Relaxed structures: In5AlAs2Sb4

Biaxial strain was applied to In5AlAs2Sb4 in the (0001) plane. Positive strain is tensile. Indices refer to the conventional cell of the ordered crystal (P3m1). The atoms and the rest of the lattice relaxed, so that the only stress is the imposed one.

In5AlAs2Sb4 (P3m1), relaxed in r2SCAN (our DFT code):
{"group": "P3m1", "cell": {"a": 4.485, "c": 22.002}, "sites": [["Al", "1a", 0, 0, 0.499], ["As", "1a", 0, 0, 0.3875], ["As", "1b", "1/3", "2/3", 0.5277], ["In", "1a", 0, 0, 0.9997], ["In", "1b", "1/3", "2/3", 0.1754], ["In", "1b", "1/3", "2/3", 0.6484], ["In", "1c", "2/3", "1/3", 0.3513], ["In", "1c", "2/3", "1/3", 0.824], ["Sb", "1a", 0, 0, 0.8715], ["Sb", "1b", "1/3", "2/3", 0.047], ["Sb", "1c", "2/3", "1/3", 0.2223], ["Sb", "1c", "2/3", "1/3", 0.696]]}

In5AlAs2Sb4 (P3m1), relaxed in PBEsol (our DFT code):
{"group": "P3m1", "cell": {"a": 4.466, "c": 21.862}, "sites": [["Al", "1a", 0, 0, 0.4996], ["As", "1a", 0, 0, 0.3874], ["As", "1b", "1/3", "2/3", 0.5272], ["In", "1a", 0, 0, 0.9998], ["In", "1b", "1/3", "2/3", 0.1756], ["In", "1b", "1/3", "2/3", 0.6482], ["In", "1c", "2/3", "1/3", 0.3516], ["In", "1c", "2/3", "1/3", 0.824], ["Sb", "1a", 0, 0, 0.8714], ["Sb", "1b", "1/3", "2/3", 0.047], ["Sb", "1c", "2/3", "1/3", 0.2224], ["Sb", "1c", "2/3", "1/3", 0.6958]]}

In5AlAs2Sb4 (P3m1), relaxed in r2SCAN+SOC (our DFT code):
{"group": "P3m1", "cell": {"a": 4.483, "c": 21.998}, "sites": [["Al", "1a", 0, 0, 0.499], ["As", "1a", 0, 0, 0.3875], ["As", "1b", "1/3", "2/3", 0.5277], ["In", "1a", 0, 0, 0.9997], ["In", "1b", "1/3", "2/3", 0.1755], ["In", "1b", "1/3", "2/3", 0.6483], ["In", "1c", "2/3", "1/3", 0.3514], ["In", "1c", "2/3", "1/3", 0.824], ["Sb", "1a", 0, 0, 0.8715], ["Sb", "1b", "1/3", "2/3", 0.047], ["Sb", "1c", "2/3", "1/3", 0.2224], ["Sb", "1c", "2/3", "1/3", 0.696]]}

In5AlAs2Sb4 (P3m1), relaxed in SCAN+rVV10 (VASP):
{"group": "P3m1", "cell": {"a": 4.46, "c": 21.801}, "sites": [["Al", "1a", 0, 0, 0.4995], ["As", "1a", 0, 0, 0.3875], ["As", "1b", "1/3", "2/3", 0.5275], ["In", "1a", 0, 0, 0.9994], ["In", "1b", "1/3", "2/3", 0.1755], ["In", "1b", "1/3", "2/3", 0.6486], ["In", "1c", "2/3", "1/3", 0.3519], ["In", "1c", "2/3", "1/3", 0.8239], ["Sb", "1a", 0, 0, 0.8711], ["Sb", "1b", "1/3", "2/3", 0.0468], ["Sb", "1c", "2/3", "1/3", 0.2225], ["Sb", "1c", "2/3", "1/3", 0.6958]]}

In5AlAs2Sb4 (P3m1), -2% biaxial strain in the (0001) plane, relaxed in r2SCAN (our DFT code):
{"group": "P3m1", "cell": {"a": 4.395, "c": 22.26}, "sites": [["Al", "1a", 0, 0, 0.4988], ["As", "1a", 0, 0, 0.3885], ["As", "1b", "1/3", "2/3", 0.5282], ["In", "1a", 0, 0, 0.9987], ["In", "1b", "1/3", "2/3", 0.1745], ["In", "1b", "1/3", "2/3", 0.6473], ["In", "1c", "2/3", "1/3", 0.3507], ["In", "1c", "2/3", "1/3", 0.8229], ["Sb", "1a", 0, 0, 0.8723], ["Sb", "1b", "1/3", "2/3", 0.0479], ["Sb", "1c", "2/3", "1/3", 0.2235], ["Sb", "1c", "2/3", "1/3", 0.6967]]}

In5AlAs2Sb4 (P3m1), -2% biaxial strain in the (0001) plane, relaxed in PBEsol (our DFT code):
{"group": "P3m1", "cell": {"a": 4.376, "c": 22.14}, "sites": [["Al", "1a", 0, 0, 0.4992], ["As", "1a", 0, 0, 0.3884], ["As", "1b", "1/3", "2/3", 0.5279], ["In", "1a", 0, 0, 0.9987], ["In", "1b", "1/3", "2/3", 0.1745], ["In", "1b", "1/3", "2/3", 0.6471], ["In", "1c", "2/3", "1/3", 0.3508], ["In", "1c", "2/3", "1/3", 0.8228], ["Sb", "1a", 0, 0, 0.8723], ["Sb", "1b", "1/3", "2/3", 0.048], ["Sb", "1c", "2/3", "1/3", 0.2236], ["Sb", "1c", "2/3", "1/3", 0.6967]]}

In5AlAs2Sb4 (P3m1), -2% biaxial strain in the (0001) plane, relaxed in r2SCAN+SOC (our DFT code):
{"group": "P3m1", "cell": {"a": 4.394, "c": 22.26}, "sites": [["Al", "1a", 0, 0, 0.4988], ["As", "1a", 0, 0, 0.3885], ["As", "1b", "1/3", "2/3", 0.5282], ["In", "1a", 0, 0, 0.9987], ["In", "1b", "1/3", "2/3", 0.1745], ["In", "1b", "1/3", "2/3", 0.6472], ["In", "1c", "2/3", "1/3", 0.3507], ["In", "1c", "2/3", "1/3", 0.8228], ["Sb", "1a", 0, 0, 0.8723], ["Sb", "1b", "1/3", "2/3", 0.048], ["Sb", "1c", "2/3", "1/3", 0.2235], ["Sb", "1c", "2/3", "1/3", 0.6967]]}

In5AlAs2Sb4 (P3m1), -2% biaxial strain in the (0001) plane, relaxed in SCAN+rVV10 (VASP):
{"group": "P3m1", "cell": {"a": 4.37, "c": 22.076}, "sites": [["Al", "1a", 0, 0, 0.4991], ["As", "1a", 0, 0, 0.3884], ["As", "1b", "1/3", "2/3", 0.5284], ["In", "1a", 0, 0, 0.9985], ["In", "1b", "1/3", "2/3", 0.1736], ["In", "1b", "1/3", "2/3", 0.6479], ["In", "1c", "2/3", "1/3", 0.3509], ["In", "1c", "2/3", "1/3", 0.8232], ["Sb", "1a", 0, 0, 0.8723], ["Sb", "1b", "1/3", "2/3", 0.0474], ["Sb", "1c", "2/3", "1/3", 0.2231], ["Sb", "1c", "2/3", "1/3", 0.6971]]}

In5AlAs2Sb4 (P3m1), -1% biaxial strain in the (0001) plane, relaxed in r2SCAN (our DFT code):
{"group": "P3m1", "cell": {"a": 4.44, "c": 22.129}, "sites": [["Al", "1a", 0, 0, 0.4989], ["As", "1a", 0, 0, 0.388], ["As", "1b", "1/3", "2/3", 0.528], ["In", "1a", 0, 0, 0.9992], ["In", "1b", "1/3", "2/3", 0.175], ["In", "1b", "1/3", "2/3", 0.6478], ["In", "1c", "2/3", "1/3", 0.351], ["In", "1c", "2/3", "1/3", 0.8234], ["Sb", "1a", 0, 0, 0.8719], ["Sb", "1b", "1/3", "2/3", 0.0475], ["Sb", "1c", "2/3", "1/3", 0.2229], ["Sb", "1c", "2/3", "1/3", 0.6964]]}

In5AlAs2Sb4 (P3m1), -1% biaxial strain in the (0001) plane, relaxed in PBEsol (our DFT code):
{"group": "P3m1", "cell": {"a": 4.421, "c": 22.0}, "sites": [["Al", "1a", 0, 0, 0.4994], ["As", "1a", 0, 0, 0.3879], ["As", "1b", "1/3", "2/3", 0.5276], ["In", "1a", 0, 0, 0.9992], ["In", "1b", "1/3", "2/3", 0.175], ["In", "1b", "1/3", "2/3", 0.6477], ["In", "1c", "2/3", "1/3", 0.3512], ["In", "1c", "2/3", "1/3", 0.8234], ["Sb", "1a", 0, 0, 0.8719], ["Sb", "1b", "1/3", "2/3", 0.0475], ["Sb", "1c", "2/3", "1/3", 0.223], ["Sb", "1c", "2/3", "1/3", 0.6963]]}

In5AlAs2Sb4 (P3m1), -1% biaxial strain in the (0001) plane, relaxed in r2SCAN+SOC (our DFT code):
{"group": "P3m1", "cell": {"a": 4.439, "c": 22.128}, "sites": [["Al", "1a", 0, 0, 0.4989], ["As", "1a", 0, 0, 0.388], ["As", "1b", "1/3", "2/3", 0.528], ["In", "1a", 0, 0, 0.9992], ["In", "1b", "1/3", "2/3", 0.175], ["In", "1b", "1/3", "2/3", 0.6478], ["In", "1c", "2/3", "1/3", 0.3511], ["In", "1c", "2/3", "1/3", 0.8234], ["Sb", "1a", 0, 0, 0.8719], ["Sb", "1b", "1/3", "2/3", 0.0475], ["Sb", "1c", "2/3", "1/3", 0.2229], ["Sb", "1c", "2/3", "1/3", 0.6963]]}

In5AlAs2Sb4 (P3m1), -1% biaxial strain in the (0001) plane, relaxed in SCAN+rVV10 (VASP):
{"group": "P3m1", "cell": {"a": 4.415, "c": 21.932}, "sites": [["Al", "1a", 0, 0, 0.4995], ["As", "1a", 0, 0, 0.3881], ["As", "1b", "1/3", "2/3", 0.528], ["In", "1a", 0, 0, 0.9986], ["In", "1b", "1/3", "2/3", 0.1746], ["In", "1b", "1/3", "2/3", 0.6483], ["In", "1c", "2/3", "1/3", 0.3517], ["In", "1c", "2/3", "1/3", 0.8234], ["Sb", "1a", 0, 0, 0.8714], ["Sb", "1b", "1/3", "2/3", 0.047], ["Sb", "1c", "2/3", "1/3", 0.223], ["Sb", "1c", "2/3", "1/3", 0.6964]]}

In5AlAs2Sb4 (P3m1), +1% biaxial strain in the (0001) plane, relaxed in r2SCAN (our DFT code):
{"group": "P3m1", "cell": {"a": 4.53, "c": 21.877}, "sites": [["Al", "1a", 0, 0, 0.4991], ["As", "1a", 0, 0, 0.3871], ["As", "1b", "1/3", "2/3", 0.5275], ["In", "1a", 0, 0, 0.0003], ["In", "1b", "1/3", "2/3", 0.1759], ["In", "1b", "1/3", "2/3", 0.649], ["In", "1c", "2/3", "1/3", 0.3517], ["In", "1c", "2/3", "1/3", 0.8246], ["Sb", "1a", 0, 0, 0.8711], ["Sb", "1b", "1/3", "2/3", 0.0465], ["Sb", "1c", "2/3", "1/3", 0.2218], ["Sb", "1c", "2/3", "1/3", 0.6957]]}

In5AlAs2Sb4 (P3m1), +1% biaxial strain in the (0001) plane, relaxed in PBEsol (our DFT code):
{"group": "P3m1", "cell": {"a": 4.51, "c": 21.725}, "sites": [["Al", "1a", 0, 0, 0.4998], ["As", "1a", 0, 0, 0.3869], ["As", "1b", "1/3", "2/3", 0.5268], ["In", "1a", 0, 0, 0.0003], ["In", "1b", "1/3", "2/3", 0.176], ["In", "1b", "1/3", "2/3", 0.6488], ["In", "1c", "2/3", "1/3", 0.352], ["In", "1c", "2/3", "1/3", 0.8245], ["Sb", "1a", 0, 0, 0.871], ["Sb", "1b", "1/3", "2/3", 0.0465], ["Sb", "1c", "2/3", "1/3", 0.2219], ["Sb", "1c", "2/3", "1/3", 0.6954]]}

In5AlAs2Sb4 (P3m1), +1% biaxial strain in the (0001) plane, relaxed in r2SCAN+SOC (our DFT code):
{"group": "P3m1", "cell": {"a": 4.528, "c": 21.873}, "sites": [["Al", "1a", 0, 0, 0.4992], ["As", "1a", 0, 0, 0.387], ["As", "1b", "1/3", "2/3", 0.5274], ["In", "1a", 0, 0, 0.0003], ["In", "1b", "1/3", "2/3", 0.1759], ["In", "1b", "1/3", "2/3", 0.6489], ["In", "1c", "2/3", "1/3", 0.3518], ["In", "1c", "2/3", "1/3", 0.8245], ["Sb", "1a", 0, 0, 0.8711], ["Sb", "1b", "1/3", "2/3", 0.0466], ["Sb", "1c", "2/3", "1/3", 0.2219], ["Sb", "1c", "2/3", "1/3", 0.6956]]}

In5AlAs2Sb4 (P3m1), +1% biaxial strain in the (0001) plane, relaxed in SCAN+rVV10 (VASP):
{"group": "P3m1", "cell": {"a": 4.504, "c": 21.686}, "sites": [["Al", "1a", 0, 0, 0.4998], ["As", "1a", 0, 0, 0.3872], ["As", "1b", "1/3", "2/3", 0.5274], ["In", "1a", 0, 0, 0.9999], ["In", "1b", "1/3", "2/3", 0.1755], ["In", "1b", "1/3", "2/3", 0.6492], ["In", "1c", "2/3", "1/3", 0.3522], ["In", "1c", "2/3", "1/3", 0.8245], ["Sb", "1a", 0, 0, 0.8707], ["Sb", "1b", "1/3", "2/3", 0.0462], ["Sb", "1c", "2/3", "1/3", 0.2219], ["Sb", "1c", "2/3", "1/3", 0.6956]]}

In5AlAs2Sb4 (P3m1), +2% biaxial strain in the (0001) plane, relaxed in r2SCAN (our DFT code):
{"group": "P3m1", "cell": {"a": 4.575, "c": 21.756}, "sites": [["Al", "1a", 0, 0, 0.4992], ["As", "1a", 0, 0, 0.3866], ["As", "1b", "1/3", "2/3", 0.5272], ["In", "1a", 0, 0, 0.0007], ["In", "1b", "1/3", "2/3", 0.1763], ["In", "1b", "1/3", "2/3", 0.6495], ["In", "1c", "2/3", "1/3", 0.352], ["In", "1c", "2/3", "1/3", 0.8251], ["Sb", "1a", 0, 0, 0.8707], ["Sb", "1b", "1/3", "2/3", 0.0461], ["Sb", "1c", "2/3", "1/3", 0.2213], ["Sb", "1c", "2/3", "1/3", 0.6953]]}

In5AlAs2Sb4 (P3m1), +2% biaxial strain in the (0001) plane, relaxed in PBEsol (our DFT code):
{"group": "P3m1", "cell": {"a": 4.555, "c": 21.594}, "sites": [["Al", "1a", 0, 0, 0.5], ["As", "1a", 0, 0, 0.3864], ["As", "1b", "1/3", "2/3", 0.5265], ["In", "1a", 0, 0, 0.0009], ["In", "1b", "1/3", "2/3", 0.1765], ["In", "1b", "1/3", "2/3", 0.6493], ["In", "1c", "2/3", "1/3", 0.3524], ["In", "1c", "2/3", "1/3", 0.8251], ["Sb", "1a", 0, 0, 0.8705], ["Sb", "1b", "1/3", "2/3", 0.046], ["Sb", "1c", "2/3", "1/3", 0.2213], ["Sb", "1c", "2/3", "1/3", 0.695]]}

In5AlAs2Sb4 (P3m1), +2% biaxial strain in the (0001) plane, relaxed in r2SCAN+SOC (our DFT code):
{"group": "P3m1", "cell": {"a": 4.573, "c": 21.749}, "sites": [["Al", "1a", 0, 0, 0.4993], ["As", "1a", 0, 0, 0.3865], ["As", "1b", "1/3", "2/3", 0.5271], ["In", "1a", 0, 0, 0.0008], ["In", "1b", "1/3", "2/3", 0.1764], ["In", "1b", "1/3", "2/3", 0.6494], ["In", "1c", "2/3", "1/3", 0.3521], ["In", "1c", "2/3", "1/3", 0.825], ["Sb", "1a", 0, 0, 0.8707], ["Sb", "1b", "1/3", "2/3", 0.0461], ["Sb", "1c", "2/3", "1/3", 0.2213], ["Sb", "1c", "2/3", "1/3", 0.6953]]}

In5AlAs2Sb4 (P3m1), +2% biaxial strain in the (0001) plane, relaxed in SCAN+rVV10 (VASP):
{"group": "P3m1", "cell": {"a": 4.549, "c": 21.573}, "sites": [["Al", "1a", 0, 0, 0.5], ["As", "1a", 0, 0, 0.3865], ["As", "1b", "1/3", "2/3", 0.5275], ["In", "1a", 0, 0, 0.0005], ["In", "1b", "1/3", "2/3", 0.1755], ["In", "1b", "1/3", "2/3", 0.6504], ["In", "1c", "2/3", "1/3", 0.3519], ["In", "1c", "2/3", "1/3", 0.8254], ["Sb", "1a", 0, 0, 0.8705], ["Sb", "1b", "1/3", "2/3", 0.0454], ["Sb", "1c", "2/3", "1/3", 0.2207], ["Sb", "1c", "2/3", "1/3", 0.6957]]}

In5AlAs2Sb4 (P3m1), +2% biaxial strain in the (0001) plane, other dimensions held, relaxed in r2SCAN (our DFT code):
{"group": "P3m1", "cell": {"a": 4.575, "c": 22.002}, "sites": [["Al", "1a", 0, 0, 0.4989], ["As", "1a", 0, 0, 0.387], ["As", "1b", "1/3", "2/3", 0.5278], ["In", "1a", 0, 0, 0.0004], ["In", "1b", "1/3", "2/3", 0.1759], ["In", "1b", "1/3", "2/3", 0.6493], ["In", "1c", "2/3", "1/3", 0.3515], ["In", "1c", "2/3", "1/3", 0.8248], ["Sb", "1a", 0, 0, 0.8709], ["Sb", "1b", "1/3", "2/3", 0.0463], ["Sb", "1c", "2/3", "1/3", 0.2214], ["Sb", "1c", "2/3", "1/3", 0.6957]]}

In5AlAs2Sb4 (P3m1), +2% biaxial strain in the (0001) plane, other dimensions held, relaxed in PBEsol (our DFT code):
{"group": "P3m1", "cell": {"a": 4.555, "c": 21.862}, "sites": [["Al", "1a", 0, 0, 0.4996], ["As", "1a", 0, 0, 0.3868], ["As", "1b", "1/3", "2/3", 0.5272], ["In", "1a", 0, 0, 0.0005], ["In", "1b", "1/3", "2/3", 0.176], ["In", "1b", "1/3", "2/3", 0.6492], ["In", "1c", "2/3", "1/3", 0.3518], ["In", "1c", "2/3", "1/3", 0.8248], ["Sb", "1a", 0, 0, 0.8708], ["Sb", "1b", "1/3", "2/3", 0.0463], ["Sb", "1c", "2/3", "1/3", 0.2215], ["Sb", "1c", "2/3", "1/3", 0.6955]]}

In5AlAs2Sb4 (P3m1), +2% biaxial strain in the (0001) plane, other dimensions held, relaxed in r2SCAN+SOC (our DFT code):
{"group": "P3m1", "cell": {"a": 4.573, "c": 21.998}, "sites": [["Al", "1a", 0, 0, 0.499], ["As", "1a", 0, 0, 0.387], ["As", "1b", "1/3", "2/3", 0.5277], ["In", "1a", 0, 0, 0.0004], ["In", "1b", "1/3", "2/3", 0.176], ["In", "1b", "1/3", "2/3", 0.6492], ["In", "1c", "2/3", "1/3", 0.3516], ["In", "1c", "2/3", "1/3", 0.8248], ["Sb", "1a", 0, 0, 0.8709], ["Sb", "1b", "1/3", "2/3", 0.0463], ["Sb", "1c", "2/3", "1/3", 0.2215], ["Sb", "1c", "2/3", "1/3", 0.6956]]}

In5AlAs2Sb4 (P3m1), +2% biaxial strain in the (0001) plane, other dimensions held, relaxed in SCAN+rVV10 (VASP):
{"group": "P3m1", "cell": {"a": 4.549, "c": 21.802}, "sites": [["Al", "1a", 0, 0, 0.4995], ["As", "1a", 0, 0, 0.3868], ["As", "1b", "1/3", "2/3", 0.528], ["In", "1a", 0, 0, 0.0002], ["In", "1b", "1/3", "2/3", 0.1754], ["In", "1b", "1/3", "2/3", 0.6501], ["In", "1c", "2/3", "1/3", 0.3511], ["In", "1c", "2/3", "1/3", 0.8251], ["Sb", "1a", 0, 0, 0.8709], ["Sb", "1b", "1/3", "2/3", 0.0459], ["Sb", "1c", "2/3", "1/3", 0.2209], ["Sb", "1c", "2/3", "1/3", 0.696]]}
